Relaxed structures: Sb2Se3

Biaxial strain was applied to Sb2Se3 in the (100) plane. Positive strain is tensile. The atoms and the rest of the lattice relaxed, so that the only stress is the imposed one.

Sb2Se3 (Pnma), +2.25% biaxial strain in the (100) plane, relaxed in PBE+D3(BJ) (VASP):
{"group": "Pnma", "cell": {"a": 11.454, "b": 4.079, "c": 11.568}, "sites": [["Sb", "4c", 0.0189, 0.25, 0.3273], ["Sb", "4c", 0.1514, 0.75, 0.0392], ["Se", "4c", 0.0592, 0.25, 0.8701], ["Se", "4c", 0.1259, 0.75, 0.4416], ["Se", "4c", 0.2156, 0.25, 0.1948]]}

Sb2Se3 (Pnma), +2.25% biaxial strain in the (100) plane, other dimensions held, relaxed in PBE+D3(BJ) (VASP):
{"group": "Pnma", "cell": {"a": 11.676, "b": 4.079, "c": 11.568}, "sites": [["Sb", "4c", 0.0223, 0.25, 0.3277], ["Sb", "4c", 0.149, 0.75, 0.0389], ["Se", "4c", 0.0573, 0.25, 0.8697], ["Se", "4c", 0.1264, 0.75, 0.4431], ["Se", "4c", 0.2139, 0.25, 0.1941]]}
